Relaxed structures: AgBiCrMoO8

Biaxial strain was applied to AgBiCrMoO8 in the (110) plane. Positive strain is tensile. Indices refer to the conventional cell of the ordered crystal (I-4). The atoms and the rest of the lattice relaxed, so that the only stress is the imposed one.

AgBiCrMoO8 (I-4), -1% biaxial strain in the (110) plane, relaxed in PBE (GPAW):
{"group": "C2", "cell": {"a": 7.322, "b": 11.703, "c": 5.231, "beta": 134.12}, "sites": [["Ag", "2b", 0, 0.7463, 0.5], ["Bi", "2a", 0, 0.4931, 0], ["Cr", "2a", 0, 0.0002, 0], ["Mo", "2b", 0, 0.2519, 0.5], ["O", "4c", 0.1348, 0.3365, 0.3789], ["O", "4c", 0.1467, 0.9222, 0.9176], ["O", "4c", 0.2236, 0.0775, 0.3625], ["O", "4c", 0.2466, 0.1681, 0.8716]]}

AgBiCrMoO8 (I-4), -2% biaxial strain in the (110) plane, relaxed in PBE (GPAW):
{"group": "C2", "cell": {"a": 7.248, "b": 11.585, "c": 5.238, "beta": 133.32}, "sites": [["Ag", "2b", 0, 0.7454, 0.5], ["Bi", "2a", 0, 0.4919, 0], ["Cr", "2a", 0, 0.0009, 0], ["Mo", "2b", 0, 0.2518, 0.5], ["O", "4c", 0.1373, 0.3375, 0.3798], ["O", "4c", 0.148, 0.9209, 0.9183], ["O", "4c", 0.2215, 0.0787, 0.3567], ["O", "4c", 0.2445, 0.1679, 0.8663]]}

AgBiCrMoO8 (I-4), -3% biaxial strain in the (110) plane, relaxed in PBE (GPAW):
{"group": "C2", "cell": {"a": 7.174, "b": 11.467, "c": 5.26, "beta": 132.32}, "sites": [["Ag", "2b", 0, 0.7445, 0.5], ["Bi", "2a", 0, 0.4899, 0], ["Cr", "2a", 0, 0.0016, 0], ["Mo", "2b", 0, 0.2516, 0.5], ["O", "4c", 0.1391, 0.3389, 0.38], ["O", "4c", 0.1484, 0.9196, 0.9177], ["O", "4c", 0.2187, 0.0802, 0.3477], ["O", "4c", 0.2419, 0.1676, 0.8577]]}

AgBiCrMoO8 (I-4), -3% biaxial strain in the (110) plane, other dimensions held, relaxed in PBE (GPAW):
{"group": "C2", "cell": {"a": 7.174, "b": 11.467, "c": 5.152, "beta": 134.13}, "sites": [["Ag", "2b", 0, 0.748, 0.5], ["Bi", "2a", 0, 0.4987, 0], ["Cr", "2a", 0, 0.0007, 0], ["Mo", "2b", 0, 0.2503, 0.5], ["O", "4c", 0.1415, 0.3358, 0.3862], ["O", "4c", 0.1492, 0.9199, 0.9203], ["O", "4c", 0.227, 0.0793, 0.3714], ["O", "4c", 0.2493, 0.6662, 0.1141]]}
